Relaxed structures: SrSn2As2

Biaxial strain was applied to SrSn2As2 in the (0001) plane. Positive strain is tensile. The atoms and the rest of the lattice relaxed, so that the only stress is the imposed one.

SrSn2As2 (R-3m), relaxed in revPBE+D3(BJ) (CP2K):
{"group": "R-3m", "cell": {"a": 4.208, "c": 26.194}, "sites": [["As", "6c", 0, 0, 0.4069], ["Sn", "6c", 0, 0, 0.2077], ["Sr", "3a", 0, 0, 0]]}

SrSn2As2 (R-3m), -1.6% biaxial strain in the (0001) plane, relaxed in PBEsol (VASP):
{"group": "R-3m", "cell": {"a": 4.152, "c": 26.791}, "sites": [["As", "6c", 0, 0, 0.4069], ["Sn", "6c", 0, 0, 0.2084], ["Sr", "3a", 0, 0, 0]]}

SrSn2As2 (R-3m), -1.6% biaxial strain in the (0001) plane, relaxed in revPBE+D3(BJ) (CP2K):
{"group": "R-3m", "cell": {"a": 4.141, "c": 26.568}, "sites": [["As", "6c", 0, 0, 0.4069], ["Sn", "6c", 0, 0, 0.2076], ["Sr", "3a", 0, 0, 0]]}

SrSn2As2 (R-3m), -0.8% biaxial strain in the (0001) plane, relaxed in PBEsol (VASP):
{"group": "R-3m", "cell": {"a": 4.186, "c": 26.59}, "sites": [["As", "6c", 0, 0, 0.4069], ["Sn", "6c", 0, 0, 0.2084], ["Sr", "3a", 0, 0, 0]]}

SrSn2As2 (R-3m), -0.8% biaxial strain in the (0001) plane, relaxed in revPBE+D3(BJ) (CP2K):
{"group": "R-3m", "cell": {"a": 4.174, "c": 26.377}, "sites": [["As", "6c", 0, 0, 0.4069], ["Sn", "6c", 0, 0, 0.2077], ["Sr", "3a", 0, 0, 0]]}

SrSn2As2 (R-3m), +0.8% biaxial strain in the (0001) plane, relaxed in PBEsol (VASP):
{"group": "R-3m", "cell": {"a": 4.253, "c": 26.197}, "sites": [["As", "6c", 0, 0, 0.4069], ["Sn", "6c", 0, 0, 0.2084], ["Sr", "3a", 0, 0, 0]]}

SrSn2As2 (R-3m), +0.8% biaxial strain in the (0001) plane, relaxed in revPBE+D3(BJ) (CP2K):
{"group": "R-3m", "cell": {"a": 4.242, "c": 26.006}, "sites": [["As", "6c", 0, 0, 0.4069], ["Sn", "6c", 0, 0, 0.2077], ["Sr", "3a", 0, 0, 0]]}

SrSn2As2 (R-3m), +1.6% biaxial strain in the (0001) plane, relaxed in PBEsol (VASP):
{"group": "R-3m", "cell": {"a": 4.287, "c": 26.004}, "sites": [["As", "6c", 0, 0, 0.4069], ["Sn", "6c", 0, 0, 0.2084], ["Sr", "3a", 0, 0, 0]]}

SrSn2As2 (R-3m), +1.6% biaxial strain in the (0001) plane, relaxed in r2SCAN (VASP):
{"group": "R-3m", "cell": {"a": 4.312, "c": 26.593}, "sites": [["As", "6c", 0, 0, 0.4069], ["Sn", "6c", 0, 0, 0.2093], ["Sr", "3a", 0, 0, 0]]}

SrSn2As2 (R-3m), +1.6% biaxial strain in the (0001) plane, relaxed in revPBE+D3(BJ) (CP2K):
{"group": "R-3m", "cell": {"a": 4.275, "c": 25.823}, "sites": [["As", "6c", 0, 0, 0.4068], ["Sn", "6c", 0, 0, 0.2077], ["Sr", "3a", 0, 0, 0]]}

SrSn2As2 (R-3m), +1.6% biaxial strain in the (0001) plane, other dimensions held, relaxed in PBEsol (VASP):
{"group": "R-3m", "cell": {"a": 4.287, "c": 26.393}, "sites": [["As", "6c", 0, 0, 0.4068], ["Sn", "6c", 0, 0, 0.2089], ["Sr", "3a", 0, 0, 0]]}

SrSn2As2 (R-3m), +1.6% biaxial strain in the (0001) plane, other dimensions held, relaxed in revPBE+D3(BJ) (CP2K):
{"group": "R-3m", "cell": {"a": 4.275, "c": 26.193}, "sites": [["As", "6c", 0, 0, 0.4068], ["Sn", "6c", 0, 0, 0.208], ["Sr", "3a", 0, 0, 0]]}
